Crystal record: CdCr4O7 (C2/c)

The starting structure is that of CaAl4O7 (C2/c), with Al replaced by Cr, and Ca replaced by Cd.

Method
VASP relaxed the atoms and the lattice in PBE+U, with PBE PAW potentials (O, Cr_pv, Cd), a 520 eV cutoff, Gaussian smearing of 0.05 eV, U = 3.7 eV on Cr d and 3×3×5 k-points along the computed cell's own vectors. r2SCAN was run once at that geometry, with no U, from the same starting spins. Its potential for Cr has the 3p shell in the core. The spins are collinear and spin–orbit coupling is left out, so no moment has an orbital part. An atom's moment is the part within a sphere round it, so the atoms' moments needn't add up to the cell's. In a test, such moments on V to Ni lay typically 0.2 to 0.4 μB from measured ordered moments. In a test, a search of spin orders like the one below ended with antiparallel spins for three in four known antiferromagnets, and with parallel ones for seven in eight ferromagnets.

Computing times, on virtual CPUs of a shared server
Method | k-points | Work | Runs | Total CPU time
PBE+U (VASP) | 3×3×5 | 1 cell of 24 atoms, relaxed | 7 | 5.3 h
r2SCAN (VASP) | 3×3×5 | 1 cell of 24 atoms, fixed geometry | 1 | 72 min
A total includes any relaxation, mostly from another method's geometry, and further runs for band edges, spin states, other properties or references, whose cells and meshes can differ.

A machine-learned potential finds that the relaxed structure, once disturbed, distorts and gains about 204 meV per atom or more. The PBE+U formation energy is against the pure elements, each relaxed by the same method but with no U on Cr. It includes the fitted corrections of Wang et al. (2021) that the Materials Project uses: −0.687 eV for each O and −1.999 eV for each Cr. In a test on known compounds, such values lay typically 0.05 eV per atom from measured enthalpies, and over 0.18 in one case of ten. It doesn't show whether the crystal is stable against other compounds.

Structure
The crystal is monoclinic (C2/c). Its 24-atom cell in JSON:
{"lattice_angstrom": [[6.7751, -4.9662, 0.1245], [6.7751, 4.9662, 0.1245], [-1.5287, 0.0, 5.0734]], "species": ["O", "O", "O", "O", "O", "O", "O", "O", "O", "O", "O", "O", "O", "O", "Cr", "Cr", "Cr", "Cr", "Cr", "Cr", "Cr", "Cr", "Cd", "Cd"], "fractional": [[0.607, 0.7457, 0.0017], [0.2543, 0.393, 0.4983], [0.393, 0.2543, 0.9983], [0.7457, 0.607, 0.5017], [0.3426, 0.8683, 0.5915], [0.1317, 0.6574, 0.9085], [0.6574, 0.1317, 0.4085], [0.8683, 0.3426, 0.0915], [0.1619, 0.0785, 0.0725], [0.9215, 0.8381, 0.4275], [0.4552, 0.5448, 0.25], [0.5448, 0.4552, 0.75], [0.0785, 0.1619, 0.5725], [0.8381, 0.9215, 0.9275], [0.5245, 0.6723, 0.6257], [0.3277, 0.4755, 0.8743], [0.4755, 0.3277, 0.3743], [0.6723, 0.5245, 0.1257], [0.2809, 0.0827, 0.8111], [0.9173, 0.7191, 0.6889], [0.7191, 0.9173, 0.1889], [0.0827, 0.2809, 0.3111], [0.8654, 0.1346, 0.75], [0.1346, 0.8654, 0.25]]}

Spin moments in μB, in the same order of atoms:
PBE+U: −0.04 −0.04 −0.04 −0.04 −0.06 −0.06 −0.06 −0.06 −0.06 −0.06 −0.05 −0.05 −0.06 −0.06 2.97 2.97 2.97 2.97 2.97 2.97 2.97 2.97 0.03 0.03
r2SCAN: −0.02 −0.02 −0.02 −0.02 −0.04 −0.04 −0.04 −0.04 −0.03 −0.03 −0.02 −0.02 −0.03 −0.03 2.94 2.94 2.94 2.94 2.89 2.89 2.89 2.89 0.04 0.04

Results
Property | Method and value
Net spin moment of the 24-atom cell | PBE+U gives 24.00 μB, r2SCAN gives 23.99 μB
Formation energy | PBE+U gives −1.866 eV/atom
Volume | PBE+U gives 14.30 Å³ per atom

In PBE+U the state given has parallel spins, and a gap at the computed k-points. Its spins started with sizes of 4 μB on Cr. The crystal was first relaxed from a start with parallel spins, and two other patterns of signs were then tried at that geometry. The first state is the one given. The nearest other had antiparallel spins that cancel, and lay 34 meV per atom of Cr above it. An order that wasn't tried may lie lower. The relaxation kept the symmetry of the atoms and their starting spins. Any distortions of under 0.02 Å were then averaged out.